Relaxed structures: ScAl

In ScAl, one Al atom in 16 was replaced by Pd, In or Au. All runs used one cell of 32 atoms, in which the atoms and the lattice relaxed.

Pd substituting for Al in ScAl (Pm-3m), 1 in 16, relaxed in r2SCAN:
{"group": "Fm-3m", "cell": {"a": 13.478}, "sites": [["Al", "4b", 0, 0, 0.5], ["Al", "8c", 0.25, 0.25, 0.25], ["Al", "24d", 0, 0.25, 0.25], ["Al", "24e", 0, 0, 0.2506], ["Pd", "4a", 0, 0, 0], ["Sc", "32f", 0.1239, 0.1239, 0.1239], ["Sc", "32f", 0.1252, 0.1252, 0.3748]]}

Pd substituting for Al in ScAl (Pm-3m), 1 in 16, relaxed in PBE:
{"group": "Fm-3m", "cell": {"a": 13.514}, "sites": [["Al", "4b", 0, 0, 0.5], ["Al", "8c", 0.25, 0.25, 0.25], ["Al", "24d", 0, 0.25, 0.25], ["Al", "24e", 0, 0, 0.2503], ["Pd", "4a", 0, 0, 0], ["Sc", "32f", 0.1241, 0.1241, 0.1241], ["Sc", "32f", 0.1252, 0.1252, 0.3748]]}

In substituting for Al in ScAl (Pm-3m), 1 in 16, relaxed in r2SCAN:
{"group": "Fm-3m", "cell": {"a": 13.528}, "sites": [["Al", "4b", 0, 0, 0.5], ["Al", "8c", 0.25, 0.25, 0.25], ["Al", "24d", 0, 0.25, 0.25], ["Al", "24e", 0, 0, 0.2501], ["In", "4a", 0, 0, 0], ["Sc", "32f", 0.1248, 0.1248, 0.3752], ["Sc", "32f", 0.1267, 0.1267, 0.1267]]}

In substituting for Al in ScAl (Pm-3m), 1 in 16, relaxed in PBE:
{"group": "Fm-3m", "cell": {"a": 13.572}, "sites": [["Al", "4b", 0, 0, 0.5], ["Al", "8c", 0.25, 0.25, 0.25], ["Al", "24d", 0, 0.25, 0.25], ["Al", "24e", 0, 0, 0.25], ["In", "4a", 0, 0, 0], ["Sc", "32f", 0.1248, 0.1248, 0.3752], ["Sc", "32f", 0.1269, 0.1269, 0.1269]]}

Au substituting for Al in ScAl (Pm-3m), 1 in 16, relaxed in r2SCAN:
{"group": "Fm-3m", "cell": {"a": 13.502}, "sites": [["Al", "4b", 0, 0, 0.5], ["Al", "8c", 0.25, 0.25, 0.25], ["Al", "24d", 0, 0.25, 0.25], ["Al", "24e", 0, 0, 0.2513], ["Au", "4a", 0, 0, 0], ["Sc", "32f", 0.1246, 0.1246, 0.1246], ["Sc", "32f", 0.1253, 0.1253, 0.3747]]}

Au substituting for Al in ScAl (Pm-3m), 1 in 16, relaxed in PBE:
{"group": "Fm-3m", "cell": {"a": 13.541}, "sites": [["Al", "4b", 0, 0, 0.5], ["Al", "8c", 0.25, 0.25, 0.25], ["Al", "24d", 0, 0.25, 0.25], ["Al", "24e", 0, 0, 0.2509], ["Au", "4a", 0, 0, 0], ["Sc", "32f", 0.1249, 0.1249, 0.1249], ["Sc", "32f", 0.1251, 0.1251, 0.3749]]}
